Relaxed structures: La2SO6

Films of La2SO6 with (001) faces were cut to different thicknesses. Each has the bulk's composition, and bare surfaces. Indices refer to the conventional cell of the ordered crystal (C2/c). The in-plane lattice was held at the bulk's, and all atoms relaxed.

The (001) surface of La2SO6 (C2/c), 4.0 Å film, relaxed in PBE (VASP):
9
Lattice="7.5495 0 0 -1.2335 4.1356 0 0 0 15.6831" pbc="T T F"
O 7.206 0.897 6.738
O 2.743 0.985 6.874
La 1.231 2.801 6.882
O 4.893 2.948 7.265
S 5.687 4.065 7.842
O -0.586 3.566 8.418
La 3.792 1.313 8.801
O 2.288 3.101 8.81
O 6.152 0.582 8.945

The (001) surface of La2SO6 (C2/c), 8.1 Å film, relaxed in PBE (VASP):
18
Lattice="7.5495 0 0 -1.2335 4.1356 0 0 0 19.7188" pbc="T T F"
O 7.164 0.813 6.581
La 1.406 2.65 6.792
O 2.813 0.8 6.953
O 4.547 3.117 7.436
S 5.607 4.097 7.762
O -0.683 3.429 8.215
O 6.353 0.814 8.907
O 1.994 2.797 8.936
La 3.709 1.07 9.119
La 0.221 2.354 10.6
O 1.936 0.627 10.783
O 5.126 2.61 10.812
O 3.379 4.13 11.504
S 4.638 3.462 11.956
O 6.931 0.307 12.283
O 1.116 2.624 12.766
La 2.523 0.773 12.926
O 4.315 2.611 13.138

The (001) surface of La2SO6 (C2/c), 12.1 Å film, relaxed in PBE (VASP):
27
Lattice="7.5495 0 0 -1.2335 4.1356 0 0 0 23.7546" pbc="T T F"
O 7.145 0.851 6.576
La 1.383 2.682 6.765
O 2.788 0.831 6.946
O 4.539 3.145 7.43
S 5.59 4.131 7.76
O -0.691 3.473 8.208
O 6.33 0.848 8.902
O 1.978 2.826 8.91
La 3.656 1.091 9.129
La 0.269 2.389 10.573
O 5.16 2.648 10.709
O 1.92 0.664 10.837
O 3.219 3.85 11.533
S 4.588 3.393 11.877
O 6.717 0.39 12.221
O 0.766 2.572 12.918
O 4.518 2.457 13.045
La 2.435 0.783 13.182
La 6.629 1.978 14.626
O 0.766 0.213 14.845
O 4.525 0.309 14.853
O 2.645 2.216 15.546
S 3.346 3.462 15.995
O 4.765 3.212 16.325
O -0.052 2.236 16.809
La 1.343 0.418 16.99
O 2.608 4.001 17.178

The (001) surface of La2SO6 (C2/c), 16.1 Å film, relaxed in PBE (VASP):
36
Lattice="7.5495 0 0 -1.2335 4.1356 0 0 0 27.7903" pbc="T T F"
O 7.156 0.816 6.573
La 1.4 2.646 6.762
O 2.8 0.793 6.949
O 4.548 3.106 7.419
S 5.597 4.094 7.753
O -0.684 3.435 8.203
O 6.335 0.807 8.896
O 1.986 2.788 8.91
La 3.663 1.052 9.138
La 0.268 2.35 10.555
O 5.164 2.608 10.707
O 1.918 0.624 10.838
O 3.227 3.818 11.529
S 4.592 3.352 11.877
O 6.729 0.344 12.221
O 0.768 2.538 12.899
O 4.516 2.414 13.041
La 2.407 0.738 13.192
La 6.685 1.974 14.599
O 4.576 0.298 14.749
O 0.774 0.174 14.892
O 2.363 2.368 15.57
S 3.267 3.495 15.914
O 4.632 3.029 16.262
O -0.375 2.088 16.953
O 3.928 0.104 17.083
La 1.275 0.362 17.236
La 5.429 1.66 18.652
O 2.757 1.905 18.895
O 5.873 4.06 18.88
O 0.993 3.412 19.587
S 2.261 2.754 20.037
O 3.31 3.741 20.371
O 6.292 1.919 20.842
La 0.142 0.066 21.028
O 1.936 1.895 21.217
